Crystal record: Pb2GaNbO6 (I4/m)

Pb2GaNbO6 was derived from Sr2GaNbO6 (I4/m) by replacing Sr by Pb.

How was it computed?
We optimised the atoms and lattice with plane-wave HSE06 in our DFT code, keeping the symmetry. We then ran mBJ (VASP) on the result. For comparison we relaxed it with r2SCAN (our DFT code) and the machine-learned potential MACE-MPA-0+D3(BJ).

Computing times, on virtual CPUs of a shared AMD EPYC server
Method | k-points | One run
HSE06 (our DFT code) | 6×6×6 | 32 s on 4 CPUs
r2SCAN (our DFT code) | 6×6×6 | 32 s on 1 CPU
mBJ (VASP) | 6×6×6 | not given
rMGGAC (VASP) | 6×6×6 | not given
DD-RSH-CAM+SOC (our DFT code) | 4×4×4 | 2.8 min on 4 CPUs
HSE06+BSE (VASP) | 6×6×6 | not given
MACE-MPA-0+D3(BJ) | n/a | under 1 s on 1 CPU
One run is the wall time to compute the 10-atom cell from scratch, at fixed geometry with those k-points, plus any analysis of its bands, orbitals and charges, which differs between methods. One run of DD-RSH-CAM+SOC (our DFT code) leaves out the run for its permittivity. The time of a method with +BSE in its name includes its semilocal bands and screening, but not the run whose gap it borrows.

A machine-learned potential finds that this structure, once disturbed, distorts and gains at least 16 meV per atom. Spin-orbit coupling is left out of the properties listed below, though the crystal holds Pb.

Where are the atoms?
{"space_group": "I4/m (No. 87)", "abc_angstrom": [5.594, 5.594, 7.955], "angles": [90, 90, 90], "sites": [["O", "4e", 0, 0, 0.2511], ["O", "8h", 0.2279, 0.2738, 0], ["Ga", "2a", 0, 0, 0], ["Pb", "4d", 0, 0.5, 0.25], ["Nb", "2b", 0, 0, 0.5]]}

Nb has 6 O at 1.98 Å; Ga has 6 O at 1.99 to 2.00 Å.

What does the calculation predict?
Method | Band gap (eV) | Formation energy (eV/atom) | Volume per atom (Å³) | Highest TO phonon at Γ (cm⁻¹)
HSE06 | 3.72 | −1.856 | 12.44 | 826
r2SCAN | 3.10 | −2.049 | 12.51 | 807
MACE-MPA-0+D3(BJ) | n/a | −2.020 | 12.81 | 764
mBJ | 3.38 | n/a | n/a | n/a

In HSE06 the gap is direct. Excitons were added by the Bethe-Salpeter equation (HSE06+BSE, in VASP), on PBEsol bands moved rigidly to the gap of HSE06. The equation's k-mesh and limited bands can put its refractive index 5% off, or 10% near the absorption edge. HSE06's gap is often 1 to 3 eV too narrow in a wide-gap crystal, and about 1 eV in a thin film, which puts the excitons too low by as much, and an index up to 15% too high. In HSE06+BSE, the mean refractive index at 589 nm is 2.73.

What is known of its stability?
At 0 K, HSE06 finds it unstable, with imaginary vibration at the zone centre (down to 59i cm⁻¹).